Relaxed structures: BiRuAl2O6

The amount of Mn in BiRuAl2O6 was varied, by putting it in place of one Al atom (site 2 of 2) in cells of 40 and 20 atoms. In each cell the atoms and the lattice relaxed.

BiRuAl2O6 (R3), spin-polarized, relaxed in TPSS (VASP):
{"group": "R3", "cell": {"a": 5.218, "c": 13.433}, "sites": [["Al", "3a", 0, 0, 0.2775], ["Al", "3a", 0, 0, 0.7909], ["Bi", "3a", 0, 0, 0.0148], ["O", "9b", 0.0092, 0.6141, 0.5452], ["O", "9b", 0.0129, 0.4436, 0.048], ["Ru", "3a", 0, 0, 0.4834]]}

Mn substituting for Al (site 2 of 2) in BiRuAl2O6 (R3), 12.5% Mn, spin-polarized, relaxed in PBEsol (VASP):
{"group": "R3", "cell": {"a": 10.394, "c": 13.428}, "sites": [["Al", "3a", 0, 0, 0.791], ["Al", "9b", 0.0002, 0.5, 0.791], ["Al", "9b", 0.1666, 0.8328, 0.6103], ["Bi", "3a", 0, 0, 0.013], ["Bi", "9b", 0.1681, 0.3379, 0.3479], ["Mn", "3a", 0, 0, 0.2817], ["O", "9b", 0.0223, 0.1706, 0.2112], ["O", "9b", 0.0288, 0.673, 0.213], ["O", "9b", 0.0551, 0.3825, 0.7138], ["O", "9b", 0.0565, 0.8822, 0.7148], ["O", "9b", 0.1202, 0.6742, 0.7162], ["O", "9b", 0.1412, 0.4713, 0.2102], ["O", "9b", 0.1612, 0.1181, 0.3836], ["O", "9b", 0.1626, 0.0254, 0.8775], ["Ru", "3a", 0, 0, 0.4809], ["Ru", "9b", 0.1668, 0.3354, 0.8164]]}

Mn substituting for Al (site 2 of 2) in BiRuAl2O6 (R3), 12.5% Mn, spin-polarized, relaxed in TPSS (VASP):
{"group": "R3", "cell": {"a": 10.454, "c": 13.443}, "sites": [["Al", "3a", 0, 0, 0.7901], ["Al", "9b", 0.1658, 0.8319, 0.1242], ["Al", "9b", 0.1666, 0.3335, 0.6101], ["Bi", "3a", 0, 0, 0.0131], ["Bi", "9b", 0.169, 0.3403, 0.3492], ["Mn", "3a", 0, 0, 0.2838], ["O", "9b", 0.0243, 0.1702, 0.2115], ["O", "9b", 0.0318, 0.6732, 0.2142], ["O", "9b", 0.0553, 0.3861, 0.712], ["O", "9b", 0.059, 0.8852, 0.7137], ["O", "9b", 0.1195, 0.6754, 0.7169], ["O", "9b", 0.1382, 0.4676, 0.2099], ["O", "9b", 0.1617, 0.0279, 0.8774], ["O", "9b", 0.162, 0.1196, 0.3825], ["Ru", "3a", 0, 0, 0.4813], ["Ru", "9b", 0.1648, 0.3364, 0.8171]]}
